Crystal record: VZr2NbO8 (I-4)

VZr2NbO8 was modelled from AlHf2NbO8 (I-4; itself made from ZrGeO4 by substitution) by replacing Al by V, then replacing Hf by Zr.

The geometry is from r2SCAN (our DFT code, 500 eV cutoff) under symmetry constraints. Single-point runs followed with the hybrid PBE0+D3(BJ)-ATM (our DFT code). Values from PBEsol (our DFT code) follow a separate relaxation.

Computing times, on virtual CPUs of a shared Intel Xeon (Granite Rapids) server
Method | k-points | One run
r2SCAN (our DFT code) | 5×5×5 | 1.8 min on 2 CPUs
r2SCAN (VASP) | 5×5×5 | not given
PBEsol (our DFT code) | 5×5×5 | 2.8 min on 1 CPU
LAK (VASP) | 5×5×5 | not given
PBE0+D3(BJ)-ATM (our DFT code) | 3×3×3 | 4.8 min on 1 CPU
One run is the wall time to compute the 12-atom cell from scratch, at fixed geometry with those k-points, plus any analysis of its bands, orbitals and charges, which differs between methods.

A machine-learned potential finds that this structure, once disturbed, distorts and gains at least 15 meV per atom. Bulk VZr2NbO8 was computed with parallel spins. At its relaxed geometry under PBEsol, the lower of two antiparallel starts ends within 15 meV per magnetic atom, so the true order is left open.

The crystal is tetragonal (I-4). Its primitive cell in POSCAR format:
VZr2NbO8
1.0
-5.0052 0 0
0 5.0052 0
2.5026 -2.5026 -5.2027
O V Nb Zr
8 1 1 2
Direct
0.8614 0.9038 0.3168
0.1691 0.1116 0.8105
0.6414 0.6989 0.8105
0.4555 0.413 0.3168
0.3011 0.8309 0.1895
0.0962 0.5445 0.6832
0.587 0.1386 0.6832
0.8884 0.3586 0.1895
0 0 0
0.75 0.25 0.5
0.25 0.75 0.5
0.5 0.5 0

Property | r2SCAN | PBE0+D3(BJ)-ATM | PBEsol
Band gap (eV) | 0.85 | 3.35 | 0.00
Formation energy (eV/atom) | −3.237 | n/a | −2.974
Spin moment per atom (μB) | 0.17 | 0.17 | 0.17
Volume per atom (Å³) | 10.86 | n/a | 10.69
Harmonic-mean electron mass (m_e) | 1.418 | n/a | n/a

In r2SCAN the valence edge is mainly V d; the conduction edge is mainly Nb d.

At 0 K, the machine-learned potential MACE-MPA-0 finds it unstable, with imaginary vibration at the zone centre (down to 132i cm⁻¹).